C28H24N2O4Te4 (P-1)

C28H24N2O4Te4 was modelled from C28H24N2O4S4 (P-1) by replacing S by Te.

How was it computed?
We optimised the atoms and lattice with plane-wave HSE06+D3 in VASP, keeping the symmetry. For comparison we relaxed it with r2SCAN+D3(BJ) (our DFT code).

Computing times, on virtual CPUs of a shared AMD EPYC server
Method | k-points | One run
HSE06+D3 (VASP) | 3×2×2 | not given
r2SCAN+D3(BJ) (our DFT code) | 4×2×2 | 1.7 min on 2 CPUs
r2SCAN+rVV10 (our DFT code) | 4×2×2 | 60 s on 2 CPUs
DD-r2SCANH (VASP) | 2×1×1 | not given
One run is the wall time to compute the 62-atom cell from scratch, at fixed geometry with those k-points, plus any analysis of its bands, orbitals and charges, which differs between methods. One run of DD-r2SCANH (VASP) leaves out the run for its permittivity. Semilocal runs correct the energies, forces and stresses of HSE06+D3 (VASP) for a coarse k-mesh, and a single run's time leaves them out.

Spin-orbit coupling is left out of the properties listed below, though the crystal holds Te. The formation energy's elemental references include diamond-cubic C. HSE06+D3 (VASP): In tests on layered crystals, this functional mostly had a layer's own lattice within 1%, but put the layers 2 to 3% too far apart. The HSE06+D3 k-mesh is coarse, which can put its gap about 0.05 eV off.

What does the calculation predict?
Property | HSE06+D3 | r2SCAN+D3(BJ)
Band gap (eV) | 1.53 | 1.00
Formation energy (eV/atom) | n/a | −0.094
Volume per atom (Å³) | 11.77 | 11.44
Harmonic-mean electron mass (m_e) | 0.845 | 0.849

In HSE06+D3 the gap is nearly direct. The hybrid DD-r2SCANH in the program VASP disagrees on the band gap, giving 2.15 eV. The machine-learned potential MACE-MPA-0+D3(BJ) has no result, as it relaxes the crystal to another structure.

Where are the atoms?
The crystal is triclinic (P-1). Its primitive cell in POSCAR format:
C28H24N2O4Te4
1.0
5.084 -0.0658 0.0817
0.4799 11.0469 0.326
0.8742 4.1989 13.1169
H C N O Te
24 28 2 4 4
Direct
0.948 0.1441 0.5969
0.052 0.8559 0.4031
0.6141 0.3117 0.5203
0.3859 0.6883 0.4797
0.2517 0.266 0.224
0.7483 0.734 0.776
0.4392 0.7174 0.1094
0.5608 0.2826 0.8906
0.5046 0.6216 0.0303
0.4954 0.3784 0.9697
0.8449 0.8472 0.0255
0.1551 0.1528 0.9745
0.8826 0.76 0.9398
0.1174 0.24 0.0602
0.4316 0.8379 0.8789
0.5684 0.1621 0.1211
0.3997 0.922 0.9656
0.6003 0.078 0.0344
0.8082 0.0522 0.8755
0.1918 0.9478 0.1245
0.5433 0.075 0.7958
0.4567 0.925 0.2042
0.8132 0.9749 0.7832
0.1868 0.0251 0.2168
0.9138 0.0535 0.4827
0.0862 0.9465 0.5173
0.8563 0.1456 0.5278
0.1437 0.8544 0.4722
0.6716 0.2411 0.4836
0.3284 0.7589 0.5164
0.5579 0.2426 0.3958
0.4421 0.7574 0.6042
0.0627 0.4462 0.2232
0.9373 0.5538 0.7768
0.0499 0.5382 0.2693
0.9501 0.4618 0.7307
0.2318 0.3398 0.2595
0.7682 0.6602 0.7405
0.3716 0.3353 0.3424
0.6284 0.6647 0.6576
0.8727 0.4843 0.1406
0.1273 0.5157 0.8594
0.8698 0.641 0.2166
0.1302 0.359 0.7834
0.5948 0.6829 0.066
0.4052 0.3171 0.934
0.7359 0.7961 0.9858
0.2641 0.2039 0.0142
0.5455 0.8889 0.9173
0.4545 0.1111 0.0827
0.6836 0.004 0.8386
0.3164 0.996 0.1614
0.7724 0.6035 0.1391
0.2276 0.3965 0.8609
0.8108 0.7398 0.2336
0.1892 0.2602 0.7664
0.8075 0.4241 0.0875
0.1925 0.5759 0.9125
0.2819 0.4941 0.3889
0.7181 0.5059 0.6111
0.7025 0.0897 0.353
0.2975 0.9103 0.647